Relaxed structures: Hf2Sn2S5Se3

In Hf2Sn2S5Se3, one Sn atom in 6 (next to 3 S and 3 Se) was replaced by Al or In. All runs used one cell of 36 atoms, in which the atoms and the lattice relaxed.

Al substituting for Sn (next to 3 S and 3 Se) in Hf2Sn2S5Se3 (P3m1), 1 in 6, spin-polarized, relaxed in r2SCAN+D3(BJ):
{"group": "P31m", "cell": {"a": 6.34, "c": 24.217}, "sites": [["Al", "1a", 0, 0, 0.2391], ["Hf", "1a", 0, 0, 0.0048], ["Hf", "1a", 0, 0, 0.7544], ["Hf", "2b", "1/3", "2/3", 0.0049], ["Hf", "2b", "1/3", "2/3", 0.7544], ["S", "3c", 0, 0.322, 0.1858], ["S", "3c", 0, 0.3335, 0.4407], ["S", "3c", 0, 0.6667, 0.8121], ["S", "3c", 0, 0.6667, 0.0622], ["S", "3c", 0, 0.6668, 0.5615], ["Se", "3c", 0, 0.3333, 0.6876], ["Se", "3c", 0, 0.3334, 0.9377], ["Se", "3c", 0, 0.6863, 0.3103], ["Sn", "1a", 0, 0, 0.5009], ["Sn", "2b", "1/3", "2/3", 0.2433], ["Sn", "2b", "1/3", "2/3", 0.501]]}

Al substituting for Sn (next to 3 S and 3 Se) in Hf2Sn2S5Se3 (P3m1), 1 in 6, spin-polarized, relaxed in rVV10:
{"group": "P31m", "cell": {"a": 6.441, "c": 24.046}, "sites": [["Al", "1a", 0, 0, 0.7619], ["Hf", "1a", 0, 0, 0.2459], ["Hf", "1a", 0, 0, 0.9946], ["Hf", "2b", "1/3", "2/3", 0.2459], ["Hf", "2b", "1/3", "2/3", 0.9945], ["S", "3c", 0, 0.3331, 0.437], ["S", "3c", 0, 0.3333, 0.9365], ["S", "3c", 0, 0.3333, 0.1875], ["S", "3c", 0, 0.6662, 0.5618], ["S", "3c", 0, 0.679, 0.8151], ["Se", "3c", 0, 0.3086, 0.6868], ["Se", "3c", 0, 0.6666, 0.0633], ["Se", "3c", 0, 0.6667, 0.3144], ["Sn", "1a", 0, 0, 0.4996], ["Sn", "2b", "1/3", "2/3", 0.4994], ["Sn", "2b", "1/3", "2/3", 0.7555]]}

In substituting for Sn (next to 3 S and 3 Se) in Hf2Sn2S5Se3 (P3m1), 1 in 6, relaxed in r2SCAN+D3(BJ):
{"group": "P31m", "cell": {"a": 6.381, "c": 24.258}, "sites": [["Hf", "1a", 0, 0, 0.2459], ["Hf", "1a", 0, 0, 0.9965], ["Hf", "2b", "1/3", "2/3", 0.2459], ["Hf", "2b", "1/3", "2/3", 0.9964], ["In", "1a", 0, 0, 0.7595], ["S", "3c", 0, 0.333, 0.9395], ["S", "3c", 0, 0.3333, 0.1887], ["S", "3c", 0, 0.3336, 0.4379], ["S", "3c", 0, 0.6565, 0.8161], ["S", "3c", 0, 0.6671, 0.5579], ["Se", "3c", 0, 0.3351, 0.6869], ["Se", "3c", 0, 0.6665, 0.0629], ["Se", "3c", 0, 0.6667, 0.3122], ["Sn", "1a", 0, 0, 0.4978], ["Sn", "2b", "1/3", "2/3", 0.498], ["Sn", "2b", "1/3", "2/3", 0.7565]]}

In substituting for Sn (next to 3 S and 3 Se) in Hf2Sn2S5Se3 (P3m1), 1 in 6, relaxed in rVV10:
{"group": "P31m", "cell": {"a": 6.485, "c": 24.057}, "sites": [["Hf", "1a", 0, 0, 0.004], ["Hf", "1a", 0, 0, 0.7539], ["Hf", "2b", "1/3", "2/3", 0.004], ["Hf", "2b", "1/3", "2/3", 0.7538], ["In", "1a", 0, 0, 0.2394], ["S", "3c", 0, 0.3328, 0.44], ["S", "3c", 0, 0.3446, 0.1824], ["S", "3c", 0, 0.6662, 0.5639], ["S", "3c", 0, 0.6666, 0.8117], ["S", "3c", 0, 0.667, 0.0616], ["Se", "3c", 0, 0.3333, 0.6859], ["Se", "3c", 0, 0.3335, 0.9359], ["Se", "3c", 0, 0.6685, 0.3161], ["Sn", "1a", 0, 0, 0.5021], ["Sn", "2b", "1/3", "2/3", 0.2444], ["Sn", "2b", "1/3", "2/3", 0.5018]]}
